Relaxed structures: La6AuGa

In La6AuGa, one Au atom in 4 was replaced by Li or Zn. All runs used one cell of 32 atoms, in which the atoms and the lattice relaxed.

La6AuGa (C2/m), relaxed in r2SCAN:
{"group": "C2/m", "cell": {"a": 7.84, "b": 7.843, "c": 8.958, "beta": 115.91}, "sites": [["Au", "2a", 0, 0, 0], ["Ga", "2b", 0, 0.5, 0], ["La", "4i", 0.2214, 0.5, 0.4437], ["La", "8j", 0.1443, 0.2499, 0.7886]]}

La6AuGa (C2/m), relaxed in PBEsol:
{"group": "C2/m", "cell": {"a": 7.528, "b": 7.531, "c": 9.165, "beta": 114.23}, "sites": [["Au", "2a", 0, 0, 0], ["Ga", "2b", 0, 0.5, 0], ["La", "4i", 0.2421, 0.5, 0.4835], ["La", "8j", 0.1451, 0.25, 0.7903]]}

La6AuGa (C2/m), relaxed in r2SCAN+SOC:
{"group": "C2/m", "cell": {"a": 7.831, "b": 7.833, "c": 8.956, "beta": 115.9}, "sites": [["Au", "2a", 0, 0, 0], ["Ga", "2b", 0, 0.5, 0], ["La", "4i", 0.2217, 0.5, 0.444], ["La", "8j", 0.1445, 0.2499, 0.789]]}

La6AuGa (C2/m), relaxed in HSE06:
{"group": "C2/m", "cell": {"a": 7.873, "b": 7.872, "c": 9.011, "beta": 115.89}, "sites": [["Au", "2a", 0, 0, 0], ["Ga", "2b", 0, 0.5, 0], ["La", "4i", 0.2217, 0.5, 0.445], ["La", "8j", 0.1445, 0.2499, 0.7893]]}

Li substituting for Au in La6AuGa (C2/m), 1 in 4, relaxed in r2SCAN (doubtful: the cells may differ in a second way, such as a distortion that only some of them made, so their differences needn't come from the stated change):
{"group": "C2/m", "cell": {"a": 15.219, "b": 15.308, "c": 9.538, "beta": 113.53}, "sites": [["Au", "2b", 0, 0.5, 0], ["Au", "4e", 0.25, 0.25, 0], ["Ga", "4g", 0, 0.2432, 0], ["Ga", "4i", 0.2421, 0, 0.0058], ["La", "4i", 0.1203, 0.5, 0.5054], ["La", "4i", 0.1223, 0, 0.4793], ["La", "8j", 0.0759, 0.3749, 0.7967], ["La", "8j", 0.0762, 0.1271, 0.7868], ["La", "8j", 0.1161, 0.2547, 0.4664], ["La", "8j", 0.1778, 0.3767, 0.1994], ["La", "8j", 0.1815, 0.1282, 0.215], ["Li", "2a", 0, 0, 0]]}

Li substituting for Au in La6AuGa (C2/m), 1 in 4, relaxed in PBEsol:
{"group": "C2/m", "cell": {"a": 14.886, "b": 14.943, "c": 9.334, "beta": 113.52}, "sites": [["Au", "2b", 0, 0.5, 0], ["Au", "4e", 0.25, 0.25, 0], ["Ga", "4g", 0, 0.2434, 0], ["Ga", "4i", 0.2427, 0, 0.0031], ["La", "4i", 0.1227, 0.5, 0.5022], ["La", "4i", 0.1242, 0, 0.4865], ["La", "8j", 0.0743, 0.1265, 0.7833], ["La", "8j", 0.0744, 0.3749, 0.7923], ["La", "8j", 0.1193, 0.2528, 0.4773], ["La", "8j", 0.1789, 0.376, 0.2055], ["La", "8j", 0.182, 0.1274, 0.2173], ["Li", "2a", 0, 0, 0]]}

Li substituting for Au in La6AuGa (C2/m), 1 in 4, relaxed in r2SCAN+SOC (doubtful: the cells may differ in a second way, such as a distortion that only some of them made, so their differences needn't come from the stated change):
{"group": "C2/m", "cell": {"a": 15.227, "b": 15.301, "c": 9.532, "beta": 113.48}, "sites": [["Au", "2b", 0, 0.5, 0], ["Au", "4e", 0.25, 0.25, 0], ["Ga", "4g", 0, 0.2419, 0], ["Ga", "4i", 0.242, 0, 0.0075], ["La", "4i", 0.1172, 0, 0.4775], ["La", "4i", 0.1185, 0.5, 0.5057], ["La", "8j", 0.0763, 0.3746, 0.799], ["La", "8j", 0.0775, 0.1272, 0.7881], ["La", "8j", 0.1159, 0.2553, 0.4678], ["La", "8j", 0.1771, 0.3769, 0.1971], ["La", "8j", 0.1814, 0.1283, 0.2159], ["Li", "2a", 0, 0, 0]]}

Li substituting for Au in La6AuGa (C2/m), 1 in 4, relaxed in HSE06 (doubtful: the cells may differ in a second way, such as a distortion that only some of them made, so their differences needn't come from the stated change):
{"group": "C2/m", "cell": {"a": 15.248, "b": 15.303, "c": 9.761, "beta": 112.93}, "sites": [["Au", "2b", 0, 0.5, 0], ["Au", "4e", 0.25, 0.25, 0], ["Ga", "4g", 0, 0.2422, 0], ["Ga", "4i", 0.2411, 0, 0.0041], ["La", "4i", 0.1193, 0.5, 0.5032], ["La", "4i", 0.1205, 0, 0.4845], ["La", "8j", 0.0761, 0.1267, 0.7891], ["La", "8j", 0.077, 0.375, 0.8015], ["La", "8j", 0.1173, 0.2549, 0.4753], ["La", "8j", 0.1762, 0.3764, 0.1957], ["La", "8j", 0.1799, 0.1276, 0.2112], ["Li", "2a", 0, 0, 0]]}

Zn substituting for Au in La6AuGa (C2/m), 1 in 4, relaxed in r2SCAN:
{"group": "C2/m", "cell": {"a": 15.675, "b": 15.683, "c": 8.956, "beta": 115.95}, "sites": [["Au", "2b", 0, 0.5, 0], ["Au", "4e", 0.25, 0.25, 0], ["Ga", "4g", 0, 0.2486, 0], ["Ga", "4i", 0.2487, 0, 0], ["La", "4i", 0.1379, 0.5, 0.5559], ["La", "4i", 0.1389, 0, 0.5543], ["La", "8j", 0.0724, 0.3748, 0.7889], ["La", "8j", 0.0724, 0.1255, 0.7884], ["La", "8j", 0.1112, 0.2506, 0.4436], ["La", "8j", 0.1779, 0.3749, 0.2113], ["La", "8j", 0.1784, 0.1252, 0.2118], ["Zn", "2a", 0, 0, 0]]}

Zn substituting for Au in La6AuGa (C2/m), 1 in 4, relaxed in PBEsol:
{"group": "C2/m", "cell": {"a": 15.017, "b": 15.023, "c": 9.206, "beta": 114.02}, "sites": [["Au", "2b", 0, 0.5, 0], ["Au", "4e", 0.25, 0.25, 0], ["Ga", "4g", 0, 0.2474, 0], ["Ga", "4i", 0.2474, 0, 0.9998], ["La", "4i", 0.1274, 0.5, 0.5106], ["La", "4i", 0.1285, 0, 0.5096], ["La", "8j", 0.0725, 0.1249, 0.7901], ["La", "8j", 0.0732, 0.375, 0.7914], ["La", "8j", 0.1214, 0.2506, 0.4852], ["La", "8j", 0.1774, 0.3748, 0.2077], ["La", "8j", 0.178, 0.1247, 0.2106], ["Zn", "2a", 0, 0, 0]]}

Zn substituting for Au in La6AuGa (C2/m), 1 in 4, relaxed in r2SCAN+SOC:
{"group": "C2/m", "cell": {"a": 15.662, "b": 15.664, "c": 8.954, "beta": 115.94}, "sites": [["Au", "2b", 0, 0.5, 0], ["Au", "4e", 0.25, 0.25, 0], ["Ga", "4g", 0, 0.2483, 0], ["Ga", "4i", 0.2483, 0, 0.9999], ["La", "4i", 0.1379, 0.5, 0.5554], ["La", "4i", 0.1391, 0, 0.5541], ["La", "8j", 0.0725, 0.3749, 0.7892], ["La", "8j", 0.0728, 0.1258, 0.7883], ["La", "8j", 0.1111, 0.2506, 0.4434], ["La", "8j", 0.1778, 0.3749, 0.2108], ["La", "8j", 0.1788, 0.1256, 0.2118], ["Zn", "2a", 0, 0, 0]]}

Zn substituting for Au in La6AuGa (C2/m), 1 in 4, relaxed in HSE06:
{"group": "C2/m", "cell": {"a": 15.724, "b": 15.735, "c": 9.023, "beta": 115.81}, "sites": [["Au", "2b", 0, 0.5, 0], ["Au", "4e", 0.25, 0.25, 0], ["Ga", "4g", 0, 0.2485, 0], ["Ga", "4i", 0.2486, 0, 0], ["La", "4i", 0.1374, 0.5, 0.5534], ["La", "4i", 0.1388, 0, 0.5528], ["La", "8j", 0.0725, 0.3748, 0.7897], ["La", "8j", 0.0728, 0.1256, 0.7886], ["La", "8j", 0.1121, 0.251, 0.4464], ["La", "8j", 0.1776, 0.3748, 0.21], ["La", "8j", 0.1784, 0.1255, 0.2115], ["Zn", "2a", 0, 0, 0]]}
